Relaxed structures: GeSiO4

Films of GeSiO4 with (100) faces were cut to different thicknesses. Each has the bulk's composition, and bare surfaces. Indices refer to the conventional cell of the ordered crystal (Cmmm). On the tetragonal axes of the simpler crystal in which Si and Ge aren't told apart, (100) is of the type {110}. The in-plane lattice was held at the bulk's, and all atoms relaxed.

The (100) surface of GeSiO4 (Cmmm), 9.1 Å film, relaxed in r2SCAN (VASP):
18
Lattice="2.7757 0 0 0 6.1124 0 0 0 21.5254" pbc="T T F"
O 1.388 3.056 6.485
O 0 1.083 7.606
Ge 0 3.056 7.586
O 0 5.029 7.606
Si 1.388 0 7.849
O 1.388 3.056 8.975
O 1.388 0 9.537
Ge 0 0 10.763
O 0 1.887 10.763
Si 1.388 3.056 10.763
O 0 4.226 10.763
O 1.388 0 11.989
O 1.388 3.056 12.551
Si 1.388 0 13.676
O 0 1.083 13.919
Ge 0 3.056 13.94
O 0 5.029 13.919
O 1.388 3.056 15.04

The (100) surface of GeSiO4 (Cmmm), 12.1 Å film, relaxed in r2SCAN (VASP):
24
Lattice="2.7757 0 0 0 6.1124 0 0 0 24.5565" pbc="T T F"
O 1.388 3.056 6.421
Ge 0 3.056 7.516
O 0 1.086 7.629
O 0 5.027 7.629
Si 1.388 0 7.905
O 1.388 3.056 8.907
O 1.388 0 9.586
Si 1.388 3.056 10.64
O 0 1.908 10.735
O 0 4.204 10.735
Ge 0 0 10.861
O 1.388 0 12.052
O 1.388 3.056 12.505
Ge 0 3.056 13.696
O 0 1.148 13.822
O 0 4.964 13.822
Si 1.388 0 13.917
O 1.388 3.056 14.97
O 1.388 0 15.649
Si 1.388 3.056 16.651
O 0 1.97 16.928
O 0 4.142 16.928
Ge 0 0 17.04
O 1.388 0 18.136

The (100) surface of GeSiO4 (Cmmm), 15.2 Å film, relaxed in r2SCAN (VASP):
30
Lattice="2.7757 0 0 0 6.1124 0 0 0 27.5876" pbc="T T F"
O 1.388 3.056 6.452
Ge 0 3.056 7.55
O 0 1.085 7.62
O 0 5.028 7.62
Si 1.388 0 7.881
O 1.388 3.056 8.941
O 1.388 0 9.563
Si 1.388 3.056 10.695
Ge 0 0 10.819
O 0 1.904 10.756
O 0 4.209 10.756
O 1.388 0 12.011
O 1.388 3.056 12.55
Si 1.388 0 13.794
O 0 1.132 13.794
Ge 0 3.056 13.794
O 0 4.98 13.794
O 1.388 3.056 15.037
O 1.388 0 15.576
Ge 0 0 16.768
O 0 1.904 16.832
O 0 4.209 16.832
Si 1.388 3.056 16.892
O 1.388 0 18.024
O 1.388 3.056 18.646
Si 1.388 0 19.706
O 0 1.085 19.967
Ge 0 3.056 20.038
O 0 5.028 19.967
O 1.388 3.056 21.135

The (100) surface of GeSiO4 (Cmmm), 15.2 Å film, relaxed in PBEsol (Quantum ESPRESSO):
30
Lattice="2.7826 0 0 0 6.1338 0 0 0 27.5876" pbc="T T F"
O 1.391 3.067 6.435
Ge 0 3.067 7.54
O 0 1.088 7.601
O 0 5.046 7.601
Si 1.391 0 7.865
O 1.391 3.067 8.932
O 1.391 0 9.554
Si 1.391 3.067 10.69
Ge 0 0 10.813
O 0 1.912 10.751
O 0 4.221 10.751
O 1.391 0 12.006
O 1.391 3.067 12.549
Si 1.391 0 13.794
O 0 1.133 13.794
Ge 0 3.067 13.794
O 0 5 13.794
O 1.391 3.067 15.039
O 1.391 0 15.581
Ge 0 0 16.775
O 0 1.912 16.837
O 0 4.221 16.837
Si 1.391 3.067 16.898
O 1.391 0 18.034
O 1.391 3.067 18.656
Si 1.391 0 19.723
O 0 1.088 19.987
Ge 0 3.067 20.048
O 0 5.046 19.987
O 1.391 3.067 21.152
